CoNiAs2 (Pnnm)

The starting structure is that of CoP (Pnma), with half of the Co replaced by Ni and P replaced by As in one ordered arrangement.

How was it computed?
Structure relaxed by PBE in the program VASP. Relaxed separately: the machine-learned potential PET-OMat-S.

Computing times, on virtual CPUs of a shared server
Method | k-points | One run
PBE (VASP) | 10×7×6 | 3.9 min on 1 CPU
PET-OMat-S | n/a | under 1 s on 1 CPU
One run is the wall time to compute the 8-atom cell from scratch, at fixed geometry with those k-points, plus any analysis of its bands, orbitals and charges, which differs between methods.

The density of states is a broadened average over interpolated bands, and can be 20% or more from the value at the Fermi level itself. The properties listed below are for a state with no moment on Co or Ni.

Where are the atoms?
The crystal is orthorhombic (Pnnm). Its primitive cell in POSCAR format:
CoNiAs2
1.0
3.6206 0 0
0 5.0124 0
0 0 6.2256
Co Ni As
2 2 4
Direct
0.5 0.25 0.25
0 0.75 0.75
0 0.25 0.75
0.5 0.75 0.25
0.5 0.9983 0.9145
0 0.4983 0.0855
0.5 0.5017 0.5855
0 0.0017 0.4145

What does the calculation predict?
Property | PBE | PET-OMat-S
Formation energy (eV/atom) | −0.273 | −0.260
Volume per atom (Å³) | 14.12 | 14.05
Bulk modulus (GPa) | n/a | 143
Density of states within 0.4 eV of E_F (states/eV per atom) | 0.66 | n/a

It has no band gap in PBE, and the states at the Fermi level are mainly Co d and Ni d. In Quantum ESPRESSO, PBE gives a formation energy of −0.232 eV/atom.

What is known of its stability?
At 0 K, PBE finds no imaginary vibration at the zone centre.